Relaxed structures: KAuS

One point defect at a time was put into KAuS: S vacancy; K vacancy; Au interstitial. The perfect cell has 24 atoms. Its lattice was held, and the atoms relaxed.

A neutral S vacancy in KAuS (Cmcm), 24-atom cell, relaxed in r2SCAN:
{"group": "Fmm2", "cell": {"a": 12.636, "b": 13.348, "c": 15.698}, "sites": [["Au", "8c", 0, 0.0966, 0.3716], ["Au", "8c", 0, 0.1275, 0.8821], ["Au", "16e", 0.2475, 0.1249, 0.6212], ["K", "4a", 0, 0, 0.1843], ["K", "4a", 0, 0, 0.7026], ["K", "8b", 0.25, 0.25, 0.3095], ["K", "8c", 0, 0.247, 0.5609], ["K", "8d", 0.2474, 0, 0.4337], ["S", "4a", 0, 0, 0.9821], ["S", "8b", 0.25, 0.25, 0.019], ["S", "8c", 0, 0.2448, 0.2838], ["S", "8d", 0.2482, 0, 0.7234]]}

A neutral S vacancy in KAuS (Cmcm), 24-atom cell, relaxed in PBEsol:
{"group": "Fmm2", "cell": {"a": 12.533, "b": 13.123, "c": 15.7}, "sites": [["Au", "8c", 0, 0.0978, 0.369], ["Au", "8c", 0, 0.1262, 0.8837], ["Au", "16e", 0.248, 0.1249, 0.6211], ["K", "4a", 0, 0, 0.1838], ["K", "4a", 0, 0, 0.7047], ["K", "8b", 0.25, 0.25, 0.3092], ["K", "8c", 0, 0.2449, 0.5599], ["K", "8d", 0.2469, 0, 0.4339], ["S", "4a", 0, 0, 0.9853], ["S", "8b", 0.25, 0.25, 0.0184], ["S", "8c", 0, 0.2475, 0.2837], ["S", "8d", 0.2489, 0, 0.724]]}

A neutral Au interstitial in KAuS (Cmcm), 24-atom cell, relaxed in r2SCAN:
{"group": "P-1", "cell": {"a": 9.19, "b": 9.19, "c": 10.076, "alpha": 115.54, "beta": 115.54, "gamma": 93.14}, "sites": [["Au", "1g", 0, 0.5, 0.5], ["Au", "2i", 0.0189, 0.5171, 0.2439], ["Au", "2i", 0.2518, 0.2485, 0.7504], ["Au", "2i", 0.2646, 0.2392, 0.2312], ["Au", "2i", 0.49, 0.0013, 0.7505], ["K", "2i", 0.041, 0.8739, 0.6488], ["K", "2i", 0.0807, 0.8031, 0.1155], ["K", "2i", 0.4164, 0.6825, 0.8623], ["K", "2i", 0.4534, 0.6985, 0.3772], ["S", "2i", 0.2206, 0.4645, 0.9551], ["S", "2i", 0.2536, 0.4751, 0.4341], ["S", "2i", 0.2647, 0.0154, 0.538], ["S", "2i", 0.2845, 0.0057, 0.0311]]}

A neutral Au interstitial in KAuS (Cmcm), 24-atom cell, relaxed in PBEsol:
{"group": "P-1", "cell": {"a": 9.073, "b": 9.073, "c": 10.044, "alpha": 115.52, "beta": 115.52, "gamma": 92.64}, "sites": [["Au", "1g", 0, 0.5, 0.5], ["Au", "2i", 0.0172, 0.5202, 0.244], ["Au", "2i", 0.2534, 0.2477, 0.7506], ["Au", "2i", 0.2674, 0.2446, 0.236], ["Au", "2i", 0.4902, 0.9998, 0.7501], ["K", "2i", 0.045, 0.8756, 0.6491], ["K", "2i", 0.0808, 0.8051, 0.1122], ["K", "2i", 0.416, 0.6819, 0.8656], ["K", "2i", 0.4511, 0.6973, 0.3769], ["S", "2i", 0.2202, 0.4607, 0.9572], ["S", "2i", 0.2499, 0.4784, 0.4382], ["S", "2i", 0.2669, 0.0162, 0.5367], ["S", "2i", 0.2861, 0.0113, 0.0323]]}
